Relaxed structures: Hf3BSe3

One point defect at a time was put into Hf3BSe3: B vacancy; Se vacancy (5-fold site); B-on-Se antisite (5-fold site). The perfect cell has 28 atoms. Its lattice was held, and the atoms relaxed.

Hf3BSe3 (P21/m), relaxed in PBEsol:
{"group": "P2_1/m", "cell": {"a": 7.392, "b": 3.561, "c": 10.26, "beta": 90.32}, "sites": [["B", "2e", 0.1195, 0.75, 0.6221], ["Hf", "2e", 0.1021, 0.75, 0.3876], ["Hf", "2e", 0.1196, 0.75, 0.8506], ["Hf", "2e", 0.3325, 0.25, 0.6217], ["Se", "2e", 0.1442, 0.75, 0.1238], ["Se", "2e", 0.3778, 0.25, 0.8764], ["Se", "2e", 0.3813, 0.25, 0.3633]]}

A neutral B vacancy in Hf3BSe3 (P21/m), 28-atom cell, relaxed in r2SCAN:
27
Lattice="0 -7.2192 0 7.4934 0 -0.0188 -0.0878 3.6096 10.4084" pbc="T T T"
Se 1.008 -4.512 1.301
Se 4.67 -4.512 1.279
Se 4.687 -0.902 1.278
Se 1.051 -0.902 1.359
Hf 6.551 -6.303 1.577
Hf 6.551 -2.722 1.577
Se 2.82 -2.725 3.813
Se 2.82 0.921 3.813
Hf 5.024 -4.512 3.927
B 6.559 -2.716 3.902
Hf 5.008 -0.902 3.891
B 6.559 0.911 3.902
Hf 0.687 -4.512 4.001
Hf 0.708 -0.902 4.073
Hf 6.657 -2.627 6.297
Hf 6.657 0.822 6.297
Hf 2.454 -2.581 6.436
Hf 2.454 0.776 6.436
B 0.839 -0.902 6.482
Se 4.577 -4.512 6.568
Se 4.584 -0.902 6.565
Hf 0.809 -0.902 8.781
Se 2.728 -2.726 9.046
Se 2.728 0.921 9.046
Se 6.399 -2.733 9.057
Se 6.399 0.929 9.057
Hf 0.848 2.707 9.222

A neutral B vacancy in Hf3BSe3 (P21/m), 28-atom cell, relaxed in PBEsol:
27
Lattice="0 -7.122 0 7.3921 0 0.0016 -0.0587 3.561 10.2598" pbc="T T T"
Se 1.05 -4.451 1.269
Se 4.588 -4.451 1.254
Se 1.084 -0.89 1.319
Se 4.598 -0.89 1.257
Hf 6.482 -6.224 1.549
Hf 6.482 -2.679 1.549
Se 2.801 -2.688 3.714
Se 2.801 0.907 3.714
Hf 0.704 -4.451 3.938
Hf 4.942 -4.451 3.893
B 6.488 -2.679 3.873
Hf 4.922 -0.89 3.864
B 6.488 0.898 3.873
Hf 0.724 -0.89 3.998
Hf 2.458 -2.562 6.346
Hf 6.576 -2.6 6.252
Hf 2.458 0.781 6.346
Hf 6.576 0.82 6.252
B 0.845 -0.89 6.388
Se 4.528 -4.451 6.541
Se 4.539 -0.89 6.533
Hf 0.816 -0.89 8.685
Se 2.741 -2.686 8.952
Se 6.274 -2.69 8.969
Se 2.741 0.905 8.952
Se 6.274 0.91 8.969
Hf 0.842 2.671 9.029

A neutral Se vacancy (5-fold site) in Hf3BSe3 (P21/m), 28-atom cell, relaxed in r2SCAN:
27
Lattice="0 -7.2192 0 7.4934 0 -0.0188 -0.0878 3.6096 10.4084" pbc="T T T"
Se 1.02 -4.512 1.29
Se 4.693 -4.512 1.34
Se 1.026 -0.902 1.295
Se 4.678 -0.902 1.302
Hf 6.583 -6.33 1.561
Hf 6.583 -2.694 1.561
Se 2.838 -2.724 3.849
Se 2.838 0.919 3.849
Hf 4.989 -4.512 3.935
B 6.562 -2.705 3.9
Hf 5.012 -0.902 3.925
B 6.562 0.9 3.9
Hf 0.72 -0.902 4.044
Hf 0.709 -4.512 4.071
Hf 6.701 -2.691 6.333
Hf 6.701 0.886 6.333
B 0.847 -4.512 6.484
Hf 2.369 -2.668 6.469
B 0.821 -0.902 6.479
Hf 2.369 0.864 6.469
Se 4.58 -0.902 6.569
Hf 0.837 2.707 8.801
Hf 0.823 -0.902 8.889
Se 6.368 -2.722 9.047
Se 6.368 0.917 9.047
Se 2.749 -2.716 9.051
Se 2.749 0.911 9.051

A neutral Se vacancy (5-fold site) in Hf3BSe3 (P21/m), 28-atom cell, relaxed in PBEsol:
27
Lattice="0 -7.122 0 7.3921 0 0.0016 -0.0587 3.561 10.2598" pbc="T T T"
Se 1.063 -4.451 1.264
Se 4.605 -4.451 1.31
Se 1.068 -0.89 1.263
Se 4.593 -0.89 1.27
Hf 6.508 -6.245 1.534
Hf 6.508 -2.657 1.534
Se 2.808 -2.682 3.75
Se 2.808 0.902 3.75
Hf 4.911 -4.451 3.892
B 6.483 -2.671 3.871
Hf 4.925 -0.89 3.892
B 6.483 0.891 3.871
Hf 0.722 -4.451 3.997
Hf 0.734 -0.89 3.976
Hf 6.615 -2.653 6.282
Hf 6.615 0.873 6.282
B 0.846 -4.451 6.389
Hf 2.386 -2.64 6.381
B 0.832 -0.89 6.387
Hf 2.386 0.86 6.381
Se 4.53 -0.89 6.538
Hf 0.837 2.671 8.701
Hf 0.832 -0.89 8.78
Se 2.762 -2.682 8.956
Se 6.255 -2.68 8.959
Se 2.762 0.901 8.956
Se 6.255 0.899 8.959

A neutral B-on-Se antisite (5-fold site) in Hf3BSe3 (P21/m), 28-atom cell, relaxed in r2SCAN:
28
Lattice="0 -7.2192 0 7.4934 0 -0.0188 -0.0878 3.6096 10.4084" pbc="T T T"
Se 0.98 -4.512 1.332
Se 4.656 -4.512 1.349
Se 0.974 -0.902 1.3
Se 4.647 -0.902 1.324
Hf 6.539 -6.312 1.57
Hf 6.539 -2.712 1.57
Se 2.773 -2.693 3.796
Se 2.773 0.888 3.796
B 6.537 -2.695 3.924
Hf 4.96 -0.902 3.93
B 6.537 0.89 3.924
Hf 0.68 -4.512 4.047
Hf 4.847 -4.512 4.03
Hf 0.678 -0.902 4.07
B 4.767 -4.512 6.337
Hf 6.578 -2.809 6.364
Hf 6.578 1.004 6.364
B 0.885 -4.512 6.474
Hf 2.576 -2.773 6.453
B 0.901 -0.902 6.456
Hf 2.576 0.968 6.453
Se 4.604 -0.902 6.603
Hf 0.868 -0.902 8.8
Hf 0.867 2.707 8.829
Se 2.759 -2.716 9.088
Se 6.419 -2.703 9.093
Se 2.759 0.911 9.088
Se 6.419 0.898 9.093

A neutral B-on-Se antisite (5-fold site) in Hf3BSe3 (P21/m), 28-atom cell, relaxed in PBEsol:
28
Lattice="0 -7.122 0 7.3921 0 0.0016 -0.0587 3.561 10.2598" pbc="T T T"
Se 1.027 -4.451 1.286
Se 4.57 -4.451 1.325
Se 1.02 -0.89 1.271
Se 4.565 -0.89 1.297
Hf 6.468 -6.231 1.546
Hf 6.468 -2.672 1.546
Se 2.759 -2.656 3.703
Se 2.759 0.875 3.703
B 6.463 -2.667 3.887
Hf 4.89 -0.89 3.901
B 6.463 0.886 3.887
Hf 0.699 -4.451 3.978
Hf 4.8 -4.451 3.981
Hf 0.699 -0.89 3.994
B 4.631 -4.451 6.302
Hf 6.518 -2.743 6.303
Hf 6.518 0.962 6.303
B 0.878 -4.451 6.384
Hf 2.574 -2.742 6.36
B 0.885 -0.89 6.369
Hf 2.574 0.961 6.36
Se 4.553 -0.89 6.571
Hf 0.872 -0.89 8.716
Hf 0.872 2.671 8.712
Se 2.774 -2.678 8.991
Se 6.298 -2.674 8.996
Se 2.774 0.898 8.991
Se 6.298 0.894 8.996
